Relaxed structures: CoPd3

The crystal structure of CoPd3 at 4 GPa was changed from P4/mmm to Pm-3m or P63/mmc. The composition was held, and the atoms and the lattice relaxed at 4 GPa within each structure's symmetry.

CoPd3 (Pm-3m), at 4 GPa, spin-polarized, relaxed in PBEsol (VASP):
{"group": "Pm-3m", "cell": {"a": 3.775}, "sites": [["Co", "1a", 0, 0, 0], ["Pd", "3c", 0, 0.5, 0.5]]}

CoPd3 (P63/mmc), at 4 GPa, spin-polarized, relaxed in PBEsol (VASP):
{"group": "P6_3/mmc", "cell": {"a": 5.349, "c": 4.354}, "sites": [["Co", "2d", "1/3", "2/3", 0.75], ["Pd", "6h", 0.1696, 0.3391, 0.25]]}
